Relaxed structures: RbGaBiH

One point defect at a time was put into RbGaBiH: H vacancy; Ga vacancy; Bi vacancy. The perfect cell has 36 atoms. Its lattice was held, and the atoms relaxed.

RbGaBiH (P3m1), relaxed in r2SCAN+D3(BJ)-ATM:
{"group": "P3m1", "cell": {"a": 4.496, "c": 6.217}, "sites": [["Bi", "1c", "2/3", "1/3", 0.4473], ["Ga", "1b", "1/3", "2/3", 0.6035], ["H", "1b", "1/3", "2/3", 0.8655], ["Rb", "1a", 0, 0, 0.0009]]}

A neutral H vacancy in RbGaBiH (P3m1), 36-atom cell, spin-polarized, relaxed in r2SCAN:
{"group": "R3m", "cell": {"a": 13.542, "c": 18.928}, "sites": [["Bi", "9b", 0.221, 0.4421, 0.0411], ["Bi", "9b", 0.222, 0.111, 0.7055], ["Bi", "9b", 0.2221, 0.1111, 0.0384], ["Ga", "3a", 0, 0, 0.0895], ["Ga", "3a", 0, 0, 0.4213], ["Ga", "3a", 0, 0, 0.756], ["Ga", "18c", 0.0004, 0.3351, 0.4231], ["H", "3a", 0, 0, 0.1758], ["H", "3a", 0, 0, 0.8423], ["H", "18c", 0.0011, 0.3336, 0.8428], ["Rb", "9b", 0.1105, 0.2211, 0.8894], ["Rb", "9b", 0.1107, 0.2214, 0.224], ["Rb", "9b", 0.111, 0.2221, 0.555]]}

A neutral H vacancy in RbGaBiH (P3m1), 36-atom cell, spin-polarized, relaxed in PBEsol:
{"group": "R3m", "cell": {"a": 13.455, "c": 18.671}, "sites": [["Bi", "9b", 0.2206, 0.4413, 0.7078], ["Bi", "9b", 0.2218, 0.1109, 0.7042], ["Bi", "9b", 0.222, 0.111, 0.3711], ["Ga", "3a", 0, 0, 0.086], ["Ga", "3a", 0, 0, 0.4224], ["Ga", "3a", 0, 0, 0.7564], ["Ga", "18c", 0.0007, 0.3357, 0.0899], ["H", "3a", 0, 0, 0.5105], ["H", "3a", 0, 0, 0.8445], ["H", "18c", 0.0012, 0.3334, 0.5114], ["Rb", "9b", 0.1104, 0.2208, 0.5549], ["Rb", "9b", 0.1108, 0.2216, 0.8896], ["Rb", "9b", 0.1108, 0.5554, 0.8877]]}

A neutral H vacancy in RbGaBiH (P3m1), 36-atom cell, spin-polarized, relaxed in r2SCAN+D3(BJ)-ATM:
{"group": "R3m", "cell": {"a": 13.489, "c": 18.651}, "sites": [["Bi", "9b", 0.2212, 0.4425, 0.7069], ["Bi", "9b", 0.2221, 0.1111, 0.3714], ["Bi", "9b", 0.2222, 0.1111, 0.7043], ["Ga", "3a", 0, 0, 0.0884], ["Ga", "3a", 0, 0, 0.4227], ["Ga", "3a", 0, 0, 0.756], ["Ga", "18c", 0.0003, 0.3349, 0.0898], ["H", "3a", 0, 0, 0.51], ["H", "3a", 0, 0, 0.8433], ["H", "18c", 0.0008, 0.3336, 0.5104], ["Rb", "9b", 0.1106, 0.2212, 0.5558], ["Rb", "9b", 0.1107, 0.2214, 0.8902], ["Rb", "9b", 0.1109, 0.2217, 0.222]]}

A neutral Ga vacancy in RbGaBiH (P3m1), 36-atom cell, relaxed in r2SCAN:
35
Lattice="6.7709 3.9092 6.3093 0 7.8184 -6.3093 -6.7709 3.9092 6.3093" pbc="T T T"
Bi -2.235 9.104 -2.95
Bi -0.039 5.229 -2.815
Bi 2.219 9.14 -2.815
Rb -0.029 7.83 0.036
H -0.016 2.618 0.837
H 2.225 6.529 0.835
H -2.31 6.586 0.818
H -0.092 10.428 0.818
H 4.492 10.425 0.837
H -4.556 10.444 0.882
Ga 0.036 2.629 2.464
Ga -2.375 6.512 2.456
Ga 2.212 6.536 2.466
Ga -4.545 10.438 2.513
Ga 4.508 10.374 2.464
Ga -0.06 10.521 2.456
Bi -4.6 5.09 3.289
Bi 0.058 13.159 3.289
Bi -0.073 5.249 3.424
Bi 2.185 9.159 3.424
Bi 4.438 5.251 3.482
Bi -2.294 9.138 3.464
Rb -4.556 7.822 6.22
Rb -2.285 11.755 6.22
Rb -2.338 3.987 6.263
Rb 2.198 3.976 6.346
Rb 4.422 7.828 6.346
Rb 2.145 11.752 6.263
Rb -0.032 7.832 6.36
H -2.369 6.569 7.198
H -0.107 10.488 7.198
H 3.375 5.865 8.452
Ga -2.284 6.528 8.832
Ga -0.029 10.434 8.832
Rb -0.019 7.825 12.529

A neutral Ga vacancy in RbGaBiH (P3m1), 36-atom cell, relaxed in PBEsol:
35
Lattice="6.7275 3.8841 6.2236 0 7.7683 -6.2236 -6.7275 3.8841 6.2236" pbc="T T T"
Bi -2.228 9.05 -2.886
Bi -0.033 5.193 -2.764
Bi 2.21 9.077 -2.764
Rb -0.037 7.785 0.059
H -0.016 2.604 0.789
H -2.301 6.533 0.774
H 2.209 6.488 0.779
H -4.523 10.375 0.831
H -0.085 10.371 0.774
H 4.46 10.357 0.789
Ga 0.034 2.616 2.429
Ga -2.368 6.456 2.424
Ga 2.196 6.495 2.422
Ga 4.475 10.308 2.429
Ga -0.051 10.468 2.424
Ga -4.51 10.367 2.473
Bi -4.579 5.006 3.247
Bi 0.098 13.108 3.247
Bi -0.072 5.217 3.391
Bi 4.407 5.219 3.445
Bi -2.273 9.076 3.426
Bi 2.169 9.099 3.391
Rb -4.522 7.765 6.148
Rb -2.263 11.679 6.148
Rb -2.317 3.961 6.198
Rb 2.135 11.672 6.198
Rb 2.191 3.951 6.269
Rb -0.037 7.785 6.272
Rb 4.397 7.772 6.269
H -2.348 6.525 7.064
H -0.101 10.416 7.065
H 3.277 5.872 8.406
Ga -2.259 6.489 8.71
Ga -0.025 10.357 8.71
Rb -0.022 7.776 12.392

A neutral Ga vacancy in RbGaBiH (P3m1), 36-atom cell, relaxed in r2SCAN+D3(BJ)-ATM:
35
Lattice="6.7446 3.894 6.2171 0 7.788 -6.2171 -6.7446 3.894 6.2171" pbc="T T T"
Bi -2.241 9.077 -2.887
Bi -0.039 5.208 -2.758
Bi 2.211 9.104 -2.758
Rb -0.035 7.803 0.03
H -0.025 2.606 0.811
H 2.218 6.503 0.795
H -2.304 6.557 0.786
H -0.09 10.392 0.786
H 4.471 10.394 0.811
H -4.536 10.402 0.855
Ga 0.031 2.619 2.435
Ga -2.368 6.483 2.42
Ga 2.205 6.51 2.423
Ga 4.488 10.338 2.435
Ga -0.058 10.484 2.42
Ga -4.525 10.396 2.482
Bi -4.583 5.053 3.251
Bi 0.073 13.117 3.251
Bi -0.072 5.232 3.385
Bi 4.42 5.231 3.443
Bi -2.281 9.1 3.428
Bi 2.174 9.121 3.385
Rb -4.538 7.784 6.135
Rb -2.27 11.712 6.135
Rb -2.33 3.973 6.173
Rb 2.135 11.707 6.173
Rb 2.189 3.973 6.252
Rb -0.018 7.794 6.266
Rb 4.394 7.792 6.252
H -2.353 6.544 7.077
H -0.103 10.441 7.077
H 3.358 5.844 8.315
Ga -2.27 6.503 8.707
Ga -0.026 10.39 8.707
Rb -0.018 7.794 12.356

A neutral Bi vacancy in RbGaBiH (P3m1), 36-atom cell, spin-polarized, relaxed in r2SCAN:
{"group": "R3m", "cell": {"a": 13.542, "c": 18.928}, "sites": [["Bi", "3a", 0, 0, 0.5956], ["Bi", "3a", 0, 0, 0.9242], ["Bi", "18c", 0.0002, 0.3347, 0.5963], ["Ga", "9b", 0.1027, 0.2054, 0.3043], ["Ga", "9b", 0.1093, 0.2186, 0.9794], ["Ga", "9b", 0.1105, 0.221, 0.6486], ["H", "9b", 0.0989, 0.1978, 0.3915], ["H", "9b", 0.1081, 0.2162, 0.0659], ["H", "9b", 0.1107, 0.2213, 0.7349], ["Rb", "9b", 0.2167, 0.4334, 0.4424], ["Rb", "9b", 0.2195, 0.439, 0.1131], ["Rb", "9b", 0.222, 0.111, 0.1179]]}

A neutral Bi vacancy in RbGaBiH (P3m1), 36-atom cell, spin-polarized, relaxed in PBEsol:
{"group": "R3m", "cell": {"a": 13.455, "c": 18.671}, "sites": [["Bi", "3a", 0, 0, 0.594], ["Bi", "3a", 0, 0, 0.9223], ["Bi", "18c", 0.0017, 0.3341, 0.9291], ["Ga", "9b", 0.1011, 0.2022, 0.3046], ["Ga", "9b", 0.1092, 0.2183, 0.979], ["Ga", "9b", 0.1103, 0.2205, 0.6486], ["H", "9b", 0.0981, 0.1962, 0.3939], ["H", "9b", 0.1076, 0.2151, 0.0674], ["H", "9b", 0.11, 0.22, 0.7368], ["Rb", "9b", 0.2159, 0.4319, 0.4413], ["Rb", "9b", 0.2189, 0.4378, 0.1125], ["Rb", "9b", 0.2217, 0.4434, 0.7828]]}

A neutral Bi vacancy in RbGaBiH (P3m1), 36-atom cell, spin-polarized, relaxed in r2SCAN+D3(BJ)-ATM:
{"group": "R3m", "cell": {"a": 13.489, "c": 18.651}, "sites": [["Bi", "3a", 0, 0, 0.5953], ["Bi", "3a", 0, 0, 0.9223], ["Bi", "18c", 0.0013, 0.3334, 0.9291], ["Ga", "9b", 0.1012, 0.2023, 0.3034], ["Ga", "9b", 0.1091, 0.2183, 0.9789], ["Ga", "9b", 0.1105, 0.221, 0.6492], ["H", "9b", 0.0975, 0.1949, 0.3917], ["H", "9b", 0.1077, 0.2154, 0.0665], ["H", "9b", 0.1108, 0.2215, 0.7366], ["Rb", "9b", 0.2158, 0.4316, 0.442], ["Rb", "9b", 0.2191, 0.4382, 0.1132], ["Rb", "9b", 0.2209, 0.1105, 0.1184]]}
